Relaxed structures: In5AlN6

One point defect at a time was put into In5AlN6: N vacancy (site 5 of 6); In vacancy (site 1 of 5); Li interstitial. The perfect cell has 36 atoms. Its lattice was held, and the atoms relaxed.

A neutral N vacancy (site 5 of 6) in In5AlN6 (P3m1), 36-atom cell, relaxed in PBE (VASP):
{"group": "P31m", "cell": {"a": 6.069, "c": 17.111}, "sites": [["Al", "3c", 0, 0.6683, 0.6698], ["In", "1a", 0, 0, 0.1691], ["In", "1a", 0, 0, 0.5105], ["In", "1a", 0, 0, 0.8244], ["In", "2b", "1/3", "2/3", 0.1654], ["In", "2b", "1/3", "2/3", 0.5115], ["In", "2b", "1/3", "2/3", 0.8236], ["In", "3c", 0, 0.6652, 0.3388], ["In", "3c", 0, 0.6805, 0.994], ["N", "1a", 0, 0, 0.2959], ["N", "1a", 0, 0, 0.6412], ["N", "2b", "1/3", "2/3", 0.2931], ["N", "2b", "1/3", "2/3", 0.642], ["N", "2b", "1/3", "2/3", 0.9512], ["N", "3c", 0, 0.6659, 0.4669], ["N", "3c", 0, 0.668, 0.7807], ["N", "3c", 0, 0.6695, 0.1211]]}

A neutral In vacancy (site 1 of 5) in In5AlN6 (P3m1), 36-atom cell, spin-polarized, relaxed in PBE (VASP):
{"group": "P31m", "cell": {"a": 6.069, "c": 17.111}, "sites": [["Al", "3c", 0, 0.6673, 0.6691], ["In", "1a", 0, 0, 0.5098], ["In", "1a", 0, 0, 0.8222], ["In", "2b", "1/3", "2/3", 0.1701], ["In", "2b", "1/3", "2/3", 0.5118], ["In", "2b", "1/3", "2/3", 0.822], ["In", "3c", 0, 0.6629, 0.3396], ["In", "3c", 0, 0.6679, 0.9938], ["N", "1a", 0, 0, 0.3103], ["N", "1a", 0, 0, 0.6396], ["N", "1a", 0, 0, 0.9496], ["N", "2b", "1/3", "2/3", 0.2959], ["N", "2b", "1/3", "2/3", 0.6407], ["N", "2b", "1/3", "2/3", 0.949], ["N", "3c", 0, 0.6381, 0.1185], ["N", "3c", 0, 0.6646, 0.4677], ["N", "3c", 0, 0.667, 0.7788]]}

A neutral Li interstitial in In5AlN6 (P3m1), 36-atom cell, relaxed in PBE (VASP):
37
Lattice="0 6.0685 0 -5.2555 -3.0343 0 0 0 17.1107" pbc="T T T"
N -1.797 -1.011 2.097
N -3.547 2.025 2.091
N -0.043 2.024 2.09
In -3.547 -2.021 2.851
In -1.798 1.008 2.853
In -0.049 4.048 2.853
N -3.584 -2.045 5.03
N -1.842 0.968 5.04
N -0.105 4.029 5.042
In -0.088 1.994 5.746
In -1.856 -1.044 5.822
In -3.594 1.998 5.751
N -3.632 1.971 7.937
N -0.124 1.971 7.929
N -1.924 -1.08 8.081
In -0.113 3.979 8.649
In -3.708 -2.118 8.749
In -1.878 0.993 8.667
N -5.206 0.916 10.899
N -1.769 1.246 10.901
N -4.248 3.585 10.958
Al -0.747 -0.345 11.435
Al -3.543 1.756 11.439
Al -0.053 2.124 11.452
Li -2.293 3.809 11.693
N -1.629 -0.921 13.065
N -5.242 -0.936 13.331
N -3.447 2.068 13.301
In -3.483 -1.943 14.079
In -1.734 1.039 14.12
In -5.236 1.076 14.132
N -3.486 -1.984 16.227
N -1.746 1.031 16.265
N -0.001 4.084 16.272
In -5.249 -0.984 17.029
In -3.497 2.059 17.031
In -1.753 -0.983 17.053
